Tetragonal Zr5TaIr2 from first principles

This crystal was built from Ti5TaIr2 (P-4m2) by replacing Ti by Zr.

Method
The geometry is from r2SCAN (our DFT code, 500 eV cutoff) under symmetry constraints. Single-point runs followed with the hybrid HSE06 (our DFT code). Values from PBEsol (our DFT code) and the machine-learned potential SevenNet-l3i5 follow a separate relaxation.

Computing times, on virtual CPUs of a shared AMD EPYC server
Method | k-points | One run
r2SCAN (our DFT code) | 8×8×8 | 1.9 min on 1 CPU
PBEsol (our DFT code) | 8×8×8 | 88 s on 1 CPU
LAK (VASP) | 8×8×8 | not given
TM (VASP) | 8×8×8 | not given
HSE06 (our DFT code) | 7×7×7 | 1.8 min on 8 CPUs
SevenNet-l3i5 | n/a | under 1 s on 1 CPU
One run is the wall time to compute the 8-atom cell from scratch, at fixed geometry with those k-points, plus any analysis of its bands, orbitals and charges, which differs between methods.

HSE06 tends to make a metal's bands too wide and its moments too large, so a GGA is often nearer to measurement. The density of states is a broadened average over interpolated bands, and can be 20% or more from the value at the Fermi level itself.

Structure
The crystal is tetragonal (P-4m2). Its primitive cell in extended XYZ format, in Å:
8
Lattice="5.3679 0 0 0 5.3679 0 0 0 5.3336" pbc="T T T"
Zr 0 0 0
Zr 1.327 2.684 1.345
Zr 2.684 4.041 3.989
Zr 4.041 2.684 1.345
Zr 2.684 1.327 3.989
Ta 0 0 2.667
Ir 0 2.684 3.965
Ir 2.684 0 1.369

Properties
Property | Method and value
Formation energy (eV/atom) | r2SCAN gives −0.455, PBEsol gives −0.437, SevenNet-l3i5 gives −0.373
Volume per atom (Å³) | r2SCAN gives 19.21, PBEsol gives 18.67, SevenNet-l3i5 gives 19.59
Bulk modulus (GPa) | SevenNet-l3i5 gives 140
Density of states at E_F (states/eV per atom) | r2SCAN gives 1.07, HSE06 gives 0.89, PBEsol gives 1.09
Highest phonon at Γ (cm⁻¹) | PBEsol gives 265, SevenNet-l3i5 gives 237

It has no band gap in r2SCAN. It has none in HSE06 either.

Stability
At 0 K, PBEsol finds an imaginary vibration in a supercell of 64 atoms, which may only come from too few k-points.